Relaxed structures: Ca3MgAg2

Films of Ca3MgAg2 were cut with (110) or (101) faces. Each has the bulk's composition, and bare surfaces. Indices refer to the conventional cell of the ordered crystal (P4/mmm). The in-plane lattice was held at the bulk's, and all atoms relaxed.

Ca3MgAg2 (P4/mmm), relaxed in r2SCAN:
{"group": "P4/mmm", "cell": {"a": 3.684, "c": 12.006}, "sites": [["Ag", "2h", 0.5, 0.5, 0.1568], ["Ca", "1a", 0, 0, 0], ["Ca", "2g", 0, 0, 0.3075], ["Mg", "1d", 0.5, 0.5, 0.5]]}

Ca3MgAg2 (P4/mmm), relaxed in PBEsol:
{"group": "P4/mmm", "cell": {"a": 3.649, "c": 11.793}, "sites": [["Ag", "2h", 0.5, 0.5, 0.1565], ["Ca", "1a", 0, 0, 0], ["Ca", "2g", 0, 0, 0.3071], ["Mg", "1d", 0.5, 0.5, 0.5]]}

The (110) surface of Ca3MgAg2 (P4/mmm), 10.3 Å film, relaxed in r2SCAN:
24
Lattice="12.0065 0 0 0 5.2098 0 0 0 20.7027" pbc="T T F"
Ca 0 2.605 6.36
Ca 3.791 2.605 6.372
Ca 8.216 2.605 6.372
Ag 1.88 0 6.739
Ag 10.126 0 6.739
Mg 6.003 0 6.842
Ag 1.882 2.605 8.801
Ag 10.125 2.605 8.801
Mg 6.003 2.605 8.984
Ca 0 0 9.142
Ca 3.649 0 9.143
Ca 8.358 0 9.143
Ca 0 2.605 11.56
Ca 3.649 2.605 11.559
Ca 8.358 2.605 11.559
Mg 6.003 0 11.719
Ag 1.882 0 11.902
Ag 10.125 0 11.902
Mg 6.003 2.605 13.861
Ag 1.88 2.605 13.964
Ag 10.126 2.605 13.964
Ca 0 0 14.343
Ca 3.791 0 14.33
Ca 8.216 0 14.33

The (110) surface of Ca3MgAg2 (P4/mmm), 10.3 Å film, relaxed in PBEsol:
24
Lattice="11.7967 0 0 0 5.16 0 0 0 20.7027" pbc="T T F"
Ca 0 2.58 6.391
Ca 3.711 2.58 6.394
Ca 8.086 2.58 6.394
Ag 1.84 0 6.784
Mg 5.898 0 6.837
Ag 9.956 0 6.784
Ag 1.854 2.58 8.806
Ag 9.942 2.58 8.806
Mg 5.898 2.58 8.981
Ca 0 0 9.165
Ca 3.598 0 9.156
Ca 8.199 0 9.156
Ca 0 2.58 11.537
Ca 3.598 2.58 11.547
Ca 8.199 2.58 11.547
Mg 5.898 0 11.722
Ag 1.854 0 11.897
Ag 9.942 0 11.897
Ag 1.84 2.58 13.919
Mg 5.898 2.58 13.865
Ag 9.956 2.58 13.919
Ca 0 0 14.312
Ca 3.711 0 14.309
Ca 8.086 0 14.309

The (101) surface of Ca3MgAg2 (P4/mmm), 10.4 Å film, relaxed in r2SCAN:
18
Lattice="12.559 0 0 0 3.6839 0 0 0 22.3423" pbc="T T F"
Ca 8.085 0 6.602
Ag 1.773 1.842 6.743
Mg 5.059 1.842 7.461
Ca 11.781 0 7.668
Ag 9.37 1.842 8.733
Ca 2.581 0 8.948
Ca 6.852 0 9.913
Ag 0.264 1.842 10.104
Ca 10.425 0 11.171
Mg 4.145 1.842 11.171
Ag 8.026 1.842 12.239
Ca 1.438 0 12.429
Ca 5.709 0 13.395
Ag 11.48 1.842 13.609
Ca 9.068 0 14.674
Mg 3.231 1.842 14.881
Ag 6.518 1.842 15.6
Ca 0.205 0 15.741

The (101) surface of Ca3MgAg2 (P4/mmm), 10.4 Å film, relaxed in PBEsol:
18
Lattice="12.3479 0 0 0 3.6487 0 0 0 22.3423" pbc="T T F"
Ca 7.966 0 6.628
Ag 1.804 1.824 6.804
Mg 4.932 1.824 7.433
Ca 11.605 0 7.696
Ag 9.22 1.824 8.763
Ca 2.541 0 8.995
Ca 6.742 0 9.9
Ag 0.26 1.824 10.118
Ca 10.249 0 11.171
Mg 4.075 1.824 11.171
Ag 7.89 1.824 12.224
Ca 1.408 0 12.442
Ca 5.609 0 13.347
Ag 11.279 1.824 13.579
Ca 8.894 0 14.646
Mg 3.219 1.824 14.909
Ag 6.347 1.824 15.539
Ca 0.184 0 15.714
